Tetragonal Ti4CuZn3 from first principles

This crystal was built from Ti4AuIn3 (P4/mmm) by replacing In by Zn, then replacing Au by Cu.

Method
Our DFT code relaxed the cell in r2SCAN, with our DFT code's soft PAW datasets, plane waves to 500 eV, Gaussian smearing of 0.1 eV. A copy was also relaxed with the hybrid HSE06 (our DFT code), PBEsol (our DFT code) and the machine-learned potential PET-OMat-S.

Computing times, on virtual CPUs of a shared AMD EPYC server
Method | k-points | One run
r2SCAN (our DFT code) | 13×13×3 | 52 s on 1 CPU
PBEsol (our DFT code) | 13×13×3 | 35 s on 1 CPU
TASK (VASP) | 13×13×3 | not given
r2SCAN (our DFT code, second run) | 13×13×3 | 32 s on 1 CPU
HSE06 (our DFT code) | 11×11×3 | 38 s on 6 CPUs
PET-OMat-S | n/a | under 1 s on 1 CPU
One run is the wall time to compute the 8-atom cell from scratch, at fixed geometry with those k-points, plus any analysis of its bands, orbitals and charges, which differs between methods.

r2SCAN: This metal's shear constants change too much with the k-mesh or smearing to give. HSE06 tends to make a metal's bands too wide and its moments too large, so a GGA is often nearer to measurement. The density of states is a broadened average over interpolated bands, and can be 20% or more from the value at the Fermi level itself. A review of the runs doubts the density of states, bulk modulus, volume per atom and formation energy from r2SCAN (our DFT code), r2SCAN (our DFT code, second run), TASK (VASP) and HSE06 (our DFT code), as a missing or small moment may come from starting with too little spin, or none.

Structure
The crystal is tetragonal (P4/mmm). Its primitive cell in fractional coordinates:
a, b, c = 2.841, 2.841, 14.806 Å; α, β, γ = 90°, 90°, 90°
Ti 0 0 0.1195
Ti 0 0 0.8805
Ti 0 0 0.3733
Ti 0 0 0.6267
Zn 0.5 0.5 0.5
Zn 0.5 0.5 0.246
Zn 0.5 0.5 0.754
Cu 0.5 0.5 0

Properties
Property | r2SCAN | HSE06 | PBEsol | PET-OMat-S
Formation energy (eV/atom) | −0.172 | −0.089 | −0.173 | −0.166
Volume per atom (Å³) | 14.94 | 15.16 | 14.58 | 15.26
Bulk modulus (GPa) | 124 | n/a | 126 | 108
Density of states at E_F (states/eV per atom) | 1.11 | 0.79 | 1.17 | n/a
Highest phonon at Γ (cm⁻¹) | n/a | 235 | 248 | 235

It has no band gap in r2SCAN, and the states at the Fermi level are mainly Ti d. It has none in HSE06 either.

Stability
At 0 K, HSE06 finds no imaginary vibration at the zone centre.